Crystal record: CrCoPd2 (P4/mmm)

This crystal was built from CrCoPt2 (P4/mmm) by replacing Pt by Pd.

The geometry is from r2SCAN (our DFT code, 500 eV cutoff) under symmetry constraints. Values from the hybrid HSE06 (our DFT code) and the machine-learned potential MACE-MPA-0 follow a separate relaxation.

Computing times, on virtual CPUs of a shared AMD EPYC server
Method | k-points | One run
r2SCAN (our DFT code) | 10×10×10 | 73 s on 1 CPU
r2SCAN (VASP) | 10×10×10 | not given
r2SCAN+SOC (VASP) | 10×10×10 | not given
MS-PBEl (VASP) | 10×10×10 | not given
r2SCAN (our DFT code, second run) | 10×10×10 | 49 s on 1 CPU
HSE06 (our DFT code) | 8×8×8 | 50 s on 6 CPUs
HISS (our DFT code) | 8×8×8 | 59 s on 6 CPUs
RPA@PBEsol (VASP) | n/a | not given
MACE-MPA-0 | n/a | under 1 s on 1 CPU
PBEsol+DMFT (w2dynamics) | 16×16×16 | not given
One run is the wall time to compute the 4-atom cell from scratch, at fixed geometry with those k-points, plus any analysis of its bands, orbitals and charges, which differs between methods. The RPA's time for a cell covers about twenty starts of its program, on the primitive cell and several k-meshes, which count as one run. DMFT's k-points and times are for primitive cells, which can have fewer atoms, and one run covers its bands and all the iterations of its loop.

r2SCAN tends to overstate a metal's moments. HSE06 tends to make a metal's bands too wide and its moments too large, so a GGA is often nearer to measurement. Bulk CrCoPd2 was computed with parallel spins. At its relaxed geometry under PBEsol, the lower of two antiparallel starts ends about 110 meV per magnetic atom higher, and no other order was tried. That test may not hold for r2SCAN, which finds much larger moments.

Property | r2SCAN | HSE06 | MACE-MPA-0
Formation energy (eV/atom) | 0.024 | −0.220 | 0.066
Spin moment per atom (μB) | 1.41 | 1.65 | n/a
Volume per atom (Å³) | 14.05 | 14.74 | 14.02
Bulk modulus (GPa) | n/a | n/a | 164

It has no band gap in r2SCAN, and the states at the Fermi level are mainly Cr d, Pd d and Co d. It has none in HSE06 or HISS either. LDA in the program GPAW has no result, as it didn't converge within the allowed steps. Local-orbital PBEsol in the program CP2K has no result, as it failed a test of convergence. Dynamical mean-field theory (PBEsol+DMFT in w2dynamics; U = 7.3 eV and J = 0.88 eV on Co d; U = 4.5 eV and J = 0.7 eV on Cr d; U = 5.1 eV and J = 0.7 eV on Pd d) describes the paramagnet at 600 K. Such results depend on U and J. The paramagnet is a bad metal, in which d electrons of Cr and Co scatter too strongly to form quasiparticles, so it has no mass enhancement. It has unscreened d moments of up to 4.2 μB.

At 0 K, r2SCAN finds no imaginary vibration at the zone centre, though HSE06 finds almost no stiffness against one strain. In r2SCAN it is unstable against its elements. The RPA's numerical error is about 5 meV per atom in a crystal with a clear gap and 15 in one without (40 in a magnetic metal), or at times three times that, so it doesn't resolve smaller differences. Its formation energies count from magnetic elements whose own energies can be 0.1 to 0.2 eV per atom off. In RPA@PBEsol (VASP), at the r2SCAN geometry and so with some strain energy, this crystal's formation energy from the elements is −0.030 eV/atom.

The crystal is tetragonal (P4/mmm). Its primitive cell in POSCAR format:
CrCoPd2
1.0
3.9546 0 0
0 3.9546 0
0 0 3.5926
Cr Co Pd
1 1 2
Direct
0 0 0
0.5 0.5 0
0 0.5 0.5
0.5 0 0.5